Relaxed structures: TiCrN2

Superlattices of TiCrN2 and ZrCrN2 were built with (001) interfaces. Each has n planes of Ti and then n of Zr, and n was varied. Each stands free: its atoms and lattice relaxed, so the two kinds of layer share one in-plane lattice. The two pure crystals are given unstrained, in the same structure.

ZrTiCr2N4 (P4/mmm), 2 + 2 superlattice, spin-polarized, relaxed in PBE (VASP):
{"group": "P4/mmm", "cell": {"a": 3.071, "c": 17.137}, "sites": [["Cr", "1c", 0.5, 0.5, 0], ["Cr", "1d", 0.5, 0.5, 0.5], ["Cr", "2h", 0.5, 0.5, 0.2593], ["N", "1a", 0, 0, 0], ["N", "1b", 0, 0, 0.5], ["N", "2g", 0, 0, 0.259], ["N", "2h", 0.5, 0.5, 0.1285], ["N", "2h", 0.5, 0.5, 0.3789], ["Ti", "2g", 0, 0, 0.3793], ["Zr", "2g", 0, 0, 0.1294]]}
